Relaxed structures: LiNH2O3

Sheets with different numbers of (010) layers were taken from layered LiNH2O3, stacked as in the bulk. Each sheet stands free in vacuum, and its atoms and in-plane lattice relaxed.

LiNH2O3 (P21/c), relaxed in rev-vdW-DF2 (VASP):
{"group": "P2_1/c", "cell": {"a": 3.289, "b": 14.174, "c": 6.437, "beta": 108.84}, "sites": [["H", "4e", 0.0628, 0.1151, 0.9322], ["H", "4e", 0.0806, 0.5366, 0.7605], ["Li", "4e", 0.371, 0.164, 0.6406], ["N", "4e", 0.2364, 0.1388, 0.2233], ["O", "4e", 0.0511, 0.606, 0.7305], ["O", "4e", 0.1761, 0.0772, 0.3531], ["O", "4e", 0.3759, 0.2171, 0.3143]]}

LiNH2O3 (P21/c), relaxed in optB88-vdW (CP2K):
{"group": "P2_1/c", "cell": {"a": 3.28, "b": 14.233, "c": 6.504, "beta": 110.64}, "sites": [["H", "4e", 0.0741, 0.5369, 0.7588], ["H", "4e", 0.0787, 0.1142, 0.9358], ["Li", "4e", 0.3701, 0.1662, 0.641], ["N", "4e", 0.2481, 0.1384, 0.2299], ["O", "4e", 0.0403, 0.6061, 0.7278], ["O", "4e", 0.1756, 0.0769, 0.3563], ["O", "4e", 0.3921, 0.2169, 0.3263]]}

A sheet of LiNH2O3 (P21/c), 1 layer, relaxed in rev-vdW-DF2 (VASP):
14
Lattice="6.2152 -0.524 0 -0.9109 3.1715 0 0 0 19.0596" pbc="T T F"
O 2.098 0.307 6.659
H 3.582 2.056 6.833
H 5.007 2.38 7.534
N 1.413 -0.099 7.607
O 4.01 2.26 7.689
Li 3.874 0.481 8.639
O 1.124 2.903 8.737
O 4.687 1.055 10.322
Li 0.311 2.329 10.421
O 1.358 0.936 11.371
H 2.355 1.056 11.525
N 4.065 1.224 11.453
H 0.93 0.732 12.227
O 4.75 1.63 12.401

A sheet of LiNH2O3 (P21/c), 2 layers, relaxed in rev-vdW-DF2 (VASP):
28
Lattice="6.1528 -0.0896 0 -0.6798 3.2246 0 0 0 26.151" pbc="T T F"
H 3.952 2.566 6.559
O 2.055 0.506 6.93
O 4.186 2.594 7.505
H 5.187 2.766 7.574
N 0.695 3.2 7.835
Li 3.739 0.798 8.37
O 1.3 3.047 8.961
O 4.724 1.382 10.012
Li 0.368 2.504 10.654
N 4.136 1.51 11.137
H 2.414 1.189 11.426
O 1.426 1.057 11.516
O 4.821 2.104 12.015
H 1.213 1.041 12.491
H 4.26 2.094 13.66
O 0.652 1.031 14.136
O 4.047 2.078 14.636
H 3.059 1.946 14.725
N 1.336 1.625 15.014
Li 5.105 0.631 15.497
O 0.749 1.753 16.139
O 4.173 0.088 17.19
Li 1.734 2.337 17.781
N 4.778 -0.065 18.317
H 0.286 0.369 18.577
O 1.287 0.541 18.646
O 3.418 2.629 19.221
H 1.521 0.569 19.592

A sheet of LiNH2O3 (P21/c), 2 layers, relaxed in optB88-vdW (CP2K):
28
Lattice="6.1162 0.0456 0 -0.6049 3.231 0 0 0 26.151" pbc="T T F"
H 4.012 2.705 6.534
O 2.038 0.607 6.944
O 4.224 2.701 7.49
H 5.222 2.892 7.574
N 1.369 0.028 7.843
Li 3.696 0.925 8.373
O 1.388 3.1 8.976
O 4.75 1.514 9.996
Li 0.394 2.568 10.646
N 4.164 1.625 11.138
H 2.442 1.24 11.436
O 1.451 1.104 11.519
O 4.845 2.262 12.008
H 1.239 1.079 12.498
H 4.272 2.198 13.653
O 0.666 1.015 14.143
O 4.06 2.173 14.632
H 3.07 2.037 14.715
N 1.348 1.652 15.013
Li 5.118 0.709 15.505
O 0.761 1.763 16.155
O 4.123 0.177 17.175
Li 1.816 2.352 17.778
N 4.142 3.249 18.308
H 0.289 0.384 18.577
O 1.287 0.576 18.661
O 3.474 2.669 19.207
H 1.499 0.571 19.617
